Relaxed structures: TaMo2

In TaMo2, every Ta atom was replaced by Ti, Nb or W. Each began in the structure of TaMo2, and the atoms and the lattice relaxed within its symmetry.

TaMo2 (P4/nmm), relaxed in r2SCAN:
{"group": "P4/nmm", "origin": 2, "cell": {"a": 3.187, "c": 9.665}, "sites": [["Mo", "2c", 0.25, 0.25, 0.2586], ["Mo", "2c", 0.25, 0.25, 0.5827], ["Ta", "2c", 0.25, 0.25, 0.9099]]}

TaMo2 (P4/nmm), relaxed in PBEsol:
{"group": "P4/nmm", "origin": 2, "cell": {"a": 3.166, "c": 9.603}, "sites": [["Mo", "2c", 0.25, 0.25, 0.2584], ["Mo", "2c", 0.25, 0.25, 0.5825], ["Ta", "2c", 0.25, 0.25, 0.9101]]}

TiMo2 (P4/nmm), relaxed in PBEsol:
{"group": "P4/nmm", "origin": 2, "cell": {"a": 3.124, "c": 9.564}, "sites": [["Mo", "2c", 0.25, 0.25, 0.2576], ["Mo", "2c", 0.25, 0.25, 0.5861], ["Ti", "2c", 0.25, 0.25, 0.9069]]}

NbMo2 (P4/nmm), relaxed in PBEsol:
{"group": "P4/nmm", "origin": 2, "cell": {"a": 3.164, "c": 9.593}, "sites": [["Mo", "2c", 0.25, 0.25, 0.2575], ["Mo", "2c", 0.25, 0.25, 0.5824], ["Nb", "2c", 0.25, 0.25, 0.9109]]}

WMo2 (P4/nmm), relaxed in r2SCAN:
{"group": "P4/nmm", "origin": 2, "cell": {"a": 3.156, "c": 9.474}, "sites": [["Mo", "2c", 0.25, 0.25, 0.2506], ["Mo", "2c", 0.25, 0.25, 0.5827], ["W", "2c", 0.25, 0.25, 0.916]]}

WMo2 (P4/nmm), relaxed in PBEsol:
{"group": "P4/nmm", "origin": 2, "cell": {"a": 3.137, "c": 9.416}, "sites": [["Mo", "2c", 0.25, 0.25, 0.251], ["Mo", "2c", 0.25, 0.25, 0.5826], ["W", "2c", 0.25, 0.25, 0.9159]]}

WMo2 (P4/nmm), held on the lattice of TaMo2, relaxed in r2SCAN:
{"group": "P4/nmm", "origin": 2, "cell": {"a": 3.187, "c": 9.665}, "sites": [["Mo", "2c", 0.25, 0.25, 0.2502], ["Mo", "2c", 0.25, 0.25, 0.5827], ["W", "2c", 0.25, 0.25, 0.9163]]}

WMo2 (P4/nmm), held on the lattice of TaMo2, relaxed in PBEsol:
{"group": "P4/nmm", "origin": 2, "cell": {"a": 3.166, "c": 9.603}, "sites": [["Mo", "2c", 0.25, 0.25, 0.2507], ["Mo", "2c", 0.25, 0.25, 0.5826], ["W", "2c", 0.25, 0.25, 0.9161]]}
